Relaxed structures: TmIr2

One point defect at a time was put into TmIr2: Tm vacancy; Tm-on-Ir antisite. The perfect cell has 24 atoms. Its lattice was held, and the atoms relaxed.

TmIr2 (Fd-3m), spin-polarized, relaxed in PBEsol (our DFT code):
{"group": "Fd-3m", "origin": 2, "cell": {"a": 7.458}, "sites": [["Ir", "16d", 0, 0, 0.5], ["Tm", "8a", 0.125, 0.125, 0.125]]}

TmIr2 (Fd-3m), spin-polarized, relaxed in MS-B86bl (VASP):
{"group": "Fd-3m", "origin": 2, "cell": {"a": 7.474}, "sites": [["Ir", "16d", 0, 0, 0.5], ["Tm", "8a", 0.125, 0.125, 0.125]]}

TmIr2 (Fd-3m), spin-polarized, relaxed in r2SCAN (VASP):
{"group": "Fd-3m", "origin": 2, "cell": {"a": 7.518}, "sites": [["Ir", "16d", 0, 0, 0.5], ["Tm", "8a", 0.125, 0.125, 0.125]]}

A neutral Tm vacancy in TmIr2 (Fd-3m), 24-atom cell, spin-polarized, relaxed in PBEsol (our DFT code):
{"group": "P-43m", "cell": {"a": 7.458}, "sites": [["Ir", "4e", 0.3761, 0.3761, 0.6239], ["Ir", "12i", 0.1288, 0.1288, 0.6195], ["Tm", "3c", 0, 0.5, 0.5], ["Tm", "4e", 0.2312, 0.2312, 0.2312]]}

A neutral Tm vacancy in TmIr2 (Fd-3m), 24-atom cell, spin-polarized, relaxed in r2SCAN (VASP):
{"group": "P-43m", "cell": {"a": 7.518}, "sites": [["Ir", "4e", 0.3764, 0.3764, 0.6236], ["Ir", "12i", 0.1294, 0.1294, 0.6189], ["Tm", "3c", 0, 0.5, 0.5], ["Tm", "4e", 0.2232, 0.2232, 0.2232]]}
